Relaxed structures: Mg6S5Se

Films of Mg6S5Se with (010) faces were cut to different thicknesses. Each has the bulk's composition, and bare surfaces. Indices refer to the conventional cell of the ordered crystal (C2/m). On the cubic axes of the simpler crystal in which S and Se aren't told apart, (010) is of the type {110}. The in-plane lattice was held at the bulk's, and all atoms relaxed.

Mg6S5Se (C2/m), relaxed in SCAN+rVV10 (VASP):
{"group": "C2/m", "cell": {"a": 6.395, "b": 11.081, "c": 6.394, "beta": 109.48}, "sites": [["Mg", "4i", 0.243, 0.5, 0.2539], ["Mg", "8j", 0.2449, 0.3292, 0.7474], ["S", "2d", 0, 0.5, 0.5], ["S", "4g", 0, 0.3337, 0], ["S", "4h", 0, 0.1666, 0.5], ["Se", "2a", 0, 0, 0]]}

The (010) surface of Mg6S5Se (C2/m), 5.5 Å film, relaxed in HSE06 (our DFT code):
12
Lattice="6.4169 0.0001 0 -2.1402 6.0519 0 0 0 16.7904" pbc="T T F"
S 0 0 6.537
S 2.138 3.026 6.537
Mg 4.256 1.482 6.69
Mg 0.021 4.57 6.69
S 3.208 0 8.395
Mg 1.097 1.494 8.395
Se -1.07 3.026 8.395
Mg 3.18 4.558 8.395
Mg 4.256 1.482 10.1
Mg 0.021 4.57 10.1
S 0 0 10.253
S 2.138 3.026 10.253

The (010) surface of Mg6S5Se (C2/m), 5.5 Å film, relaxed in PBEsol (our DFT code):
12
Lattice="6.4015 0 0 -2.1352 6.0373 0 0 0 16.7904" pbc="T T F"
S 0 0 6.539
S 2.133 3.019 6.539
Mg 4.245 1.478 6.679
Mg 0.021 4.56 6.679
S 3.201 0 8.395
Mg 1.095 1.489 8.395
Se -1.068 3.019 8.395
Mg 3.171 4.548 8.395
Mg 4.245 1.478 10.112
Mg 0.021 4.56 10.112
S 0 0 10.251
S 2.133 3.019 10.251

The (010) surface of Mg6S5Se (C2/m), 5.5 Å film, relaxed in r2SCAN (our DFT code):
12
Lattice="6.4277 0.0001 0 -2.1438 6.062 0 0 0 16.7904" pbc="T T F"
S 0 0 6.536
S 2.142 3.031 6.536
Mg 4.263 1.485 6.687
Mg 0.021 4.577 6.687
S 3.214 0 8.395
Mg 1.098 1.497 8.395
Se -1.072 3.031 8.395
Mg 3.186 4.565 8.395
Mg 4.263 1.485 10.103
Mg 0.021 4.577 10.103
S 0 0 10.255
S 2.142 3.031 10.255

The (010) surface of Mg6S5Se (C2/m), 5.5 Å film, relaxed in SCAN+rVV10 (VASP):
12
Lattice="6.3938 0 0 -2.1326 6.0289 0 0 0 16.7904" pbc="T T F"
S 0 0 6.541
S 2.131 3.014 6.541
Mg 4.241 1.477 6.689
Mg 0.021 4.552 6.689
S 3.197 0 8.395
Mg 1.092 1.488 8.395
Se -1.066 3.014 8.395
Mg 3.169 4.541 8.395
Mg 4.241 1.477 10.101
Mg 0.021 4.552 10.101
S 0 0 10.25
S 2.131 3.014 10.25

The (010) surface of Mg6S5Se (C2/m), 11.1 Å film, relaxed in HSE06 (our DFT code):
24
Lattice="6.4169 0.0001 0 -2.1402 6.0519 0 0 0 22.3361" pbc="T T F"
S 0 0 6.448
S 2.138 3.026 6.463
Mg 4.258 1.489 6.77
Mg 0.019 4.563 6.77
Mg 1.1 1.48 8.141
Mg 3.176 4.572 8.141
S 3.208 0 8.393
Se -1.07 3.026 8.446
S 0 0 10.193
S 2.138 3.026 10.208
Mg 4.276 1.487 10.424
Mg 0.001 4.565 10.424
Mg 1.071 1.539 11.912
Mg 3.206 4.513 11.912
S 3.208 0 12.128
S -1.07 3.026 12.143
Se 0 0 13.89
S 2.138 3.026 13.943
Mg 4.246 1.546 14.195
Mg 0.03 4.506 14.195
Mg 1.089 1.537 15.566
Mg 3.188 4.515 15.566
S 3.208 0 15.873
S -1.07 3.026 15.889

The (010) surface of Mg6S5Se (C2/m), 11.1 Å film, relaxed in PBEsol (our DFT code):
24
Lattice="6.4015 0 0 -2.1352 6.0373 0 0 0 22.3361" pbc="T T F"
S 0 0 6.464
S 2.133 3.019 6.479
Mg 4.248 1.485 6.772
Mg 0.018 4.552 6.772
Mg 1.098 1.477 8.167
Mg 3.169 4.56 8.167
S 3.201 0 8.416
Se -1.068 3.019 8.462
S 0 0 10.193
S 2.133 3.019 10.201
Mg 4.264 1.48 10.419
Mg 0.002 4.557 10.419
Mg 1.07 1.538 11.917
Mg 3.196 4.499 11.917
S 3.201 0 12.135
S -1.068 3.019 12.143
Se 0 0 13.874
S 2.133 3.019 13.92
Mg 4.236 1.542 14.169
Mg 0.03 4.495 14.169
Mg 1.086 1.534 15.564
Mg 3.18 4.504 15.564
S 3.201 0 15.857
S -1.068 3.019 15.873

The (010) surface of Mg6S5Se (C2/m), 11.1 Å film, relaxed in r2SCAN (our DFT code):
24
Lattice="6.4277 0.0001 0 -2.1438 6.062 0 0 0 22.3361" pbc="T T F"
S 0 0 6.449
S 2.142 3.031 6.464
Mg 4.265 1.491 6.761
Mg 0.019 4.571 6.761
Mg 1.102 1.484 8.147
Mg 3.182 4.578 8.147
S 3.214 0 8.389
Se -1.072 3.031 8.436
S 0 0 10.197
S 2.142 3.031 10.212
Mg 4.283 1.491 10.414
Mg 0.001 4.571 10.414
Mg 1.073 1.54 11.922
Mg 3.211 4.522 11.922
S 3.214 0 12.125
S -1.072 3.031 12.139
Se 0 0 13.9
S 2.142 3.031 13.947
Mg 4.254 1.547 14.189
Mg 0.03 4.515 14.189
Mg 1.091 1.54 15.575
Mg 3.193 4.522 15.575
S 3.214 0 15.872
S -1.072 3.031 15.887

The (010) surface of Mg6S5Se (C2/m), 11.1 Å film, relaxed in SCAN+rVV10 (VASP):
24
Lattice="6.3938 0 0 -2.1326 6.0289 0 0 0 22.3361" pbc="T T F"
S 0 0 6.466
S 2.131 3.014 6.485
Mg 4.243 1.484 6.771
Mg 0.018 4.545 6.771
Mg 1.096 1.474 8.165
Mg 3.165 4.555 8.165
S 3.197 0 8.397
Se -1.066 3.014 8.45
S 0 0 10.204
S 2.131 3.014 10.217
Mg 4.259 1.482 10.412
Mg 0.002 4.547 10.412
Mg 1.068 1.533 11.924
Mg 3.193 4.496 11.924
S 3.197 0 12.119
S -1.066 3.014 12.132
Se 0 0 13.886
S 2.131 3.014 13.939
Mg 4.232 1.541 14.171
Mg 0.03 4.488 14.171
Mg 1.084 1.53 15.565
Mg 3.177 4.499 15.565
S 3.197 0 15.852
S -1.066 3.014 15.87

The (010) surface of Mg6S5Se (C2/m), 16.6 Å film, relaxed in HSE06 (our DFT code):
36
Lattice="6.4169 0.0001 0 -2.1402 6.0519 0 0 0 27.8818" pbc="T T F"
S 0 0 6.46
S 2.138 3.026 6.474
Mg 4.257 1.488 6.751
Mg 0.019 4.564 6.751
Mg 1.099 1.482 8.172
Mg 3.178 4.57 8.172
S 3.208 0 8.384
Se -1.07 3.026 8.424
S 0 0 10.207
S 2.138 3.026 10.222
Mg 4.274 1.481 10.358
Mg 0.003 4.571 10.358
Mg 1.074 1.541 12.004
Mg 3.203 4.511 12.004
S 3.208 0 12.098
S -1.07 3.026 12.098
Se 0 0 13.941
Mg 4.233 1.561 13.941
S 2.138 3.026 13.941
Mg 0.044 4.491 13.941
S 3.208 0 15.783
S -1.07 3.026 15.783
Mg 1.074 1.541 15.878
Mg 3.203 4.511 15.878
Mg 4.274 1.481 17.524
Mg 0.003 4.571 17.524
S 0 0 17.675
S 2.138 3.026 17.66
S 3.208 0 19.498
Se -1.07 3.026 19.457
Mg 1.099 1.482 19.71
Mg 3.178 4.57 19.71
Mg 4.257 1.488 21.131
Mg 0.019 4.564 21.131
S 0 0 21.422
S 2.138 3.026 21.407

The (010) surface of Mg6S5Se (C2/m), 16.6 Å film, relaxed in PBEsol (our DFT code):
36
Lattice="6.4015 0 0 -2.1352 6.0373 0 0 0 27.8818" pbc="T T F"
S 0 0 6.481
S 2.133 3.019 6.495
Mg 4.248 1.484 6.757
Mg 0.019 4.554 6.757
Mg 1.097 1.478 8.202
Mg 3.17 4.559 8.202
S 3.201 0 8.409
Se -1.068 3.019 8.445
S 0 0 10.214
S 2.133 3.019 10.225
Mg 4.262 1.476 10.363
Mg 0.005 4.562 10.363
Mg 1.072 1.538 12.011
Mg 3.194 4.499 12.011
S 3.201 0 12.109
S -1.068 3.019 12.103
Se 0 0 13.941
Mg 4.225 1.557 13.941
S 2.133 3.019 13.941
Mg 0.042 4.48 13.941
S 3.201 0 15.773
S -1.068 3.019 15.778
Mg 1.072 1.538 15.871
Mg 3.194 4.499 15.871
Mg 4.262 1.476 17.519
Mg 0.005 4.562 17.519
S 0 0 17.668
S 2.133 3.019 17.657
Se -1.068 3.019 19.437
S 3.201 0 19.473
Mg 1.097 1.478 19.68
Mg 3.17 4.559 19.68
Mg 4.248 1.484 21.125
Mg 0.019 4.554 21.125
S 0 0 21.401
S 2.133 3.019 21.387

The (010) surface of Mg6S5Se (C2/m), 16.6 Å film, relaxed in r2SCAN (our DFT code):
36
Lattice="6.4277 0.0001 0 -2.1438 6.062 0 0 0 27.8818" pbc="T T F"
S 0 0 6.454
S 2.142 3.031 6.468
Mg 4.265 1.49 6.738
Mg 0.019 4.572 6.738
Mg 1.1 1.485 8.17
Mg 3.184 4.577 8.17
S 3.214 0 8.376
Se -1.072 3.031 8.412
S 0 0 10.203
S 2.142 3.031 10.218
Mg 4.282 1.486 10.347
Mg 0.002 4.577 10.347
Mg 1.076 1.543 12.004
Mg 3.208 4.52 12.004
S 3.214 0 12.094
S -1.072 3.031 12.094
Se 0 0 13.941
Mg 4.242 1.561 13.941
S 2.142 3.031 13.941
Mg 0.042 4.501 13.941
S 3.214 0 15.788
S -1.072 3.031 15.787
Mg 1.076 1.543 15.878
Mg 3.208 4.52 15.878
Mg 4.282 1.486 17.534
Mg 0.002 4.577 17.534
S 0 0 17.679
S 2.142 3.031 17.664
S 3.214 0 19.506
Se -1.072 3.031 19.47
Mg 1.1 1.485 19.712
Mg 3.184 4.577 19.712
Mg 4.265 1.49 21.144
Mg 0.019 4.572 21.144
S 0 0 21.428
S 2.142 3.031 21.414

The (010) surface of Mg6S5Se (C2/m), 16.6 Å film, relaxed in SCAN+rVV10 (VASP):
36
Lattice="6.3938 0 0 -2.1326 6.0289 0 0 0 27.8818" pbc="T T F"
S 0 0 6.485
S 2.131 3.014 6.5
Mg 4.243 1.483 6.759
Mg 0.018 4.546 6.759
Mg 1.095 1.476 8.198
Mg 3.166 4.553 8.198
S 3.197 0 8.393
Se -1.066 3.014 8.437
S 0 0 10.218
S 2.131 3.014 10.23
Mg 4.258 1.477 10.358
Mg 0.004 4.552 10.358
Mg 1.071 1.534 12.012
Mg 3.191 4.495 12.012
S 3.197 0 12.099
S -1.066 3.014 12.099
Se 0 0 13.941
Mg 4.22 1.554 13.941
S 2.131 3.014 13.941
Mg 0.041 4.475 13.941
S 3.197 0 15.783
S -1.066 3.014 15.783
Mg 1.071 1.534 15.87
Mg 3.191 4.495 15.87
Mg 4.258 1.477 17.524
Mg 0.004 4.552 17.524
S 0 0 17.664
S 2.131 3.014 17.652
Se -1.066 3.014 19.445
S 3.197 0 19.489
Mg 1.095 1.476 19.683
Mg 3.166 4.553 19.683
Mg 4.243 1.483 21.123
Mg 0.018 4.546 21.123
S 0 0 21.397
S 2.131 3.014 21.382
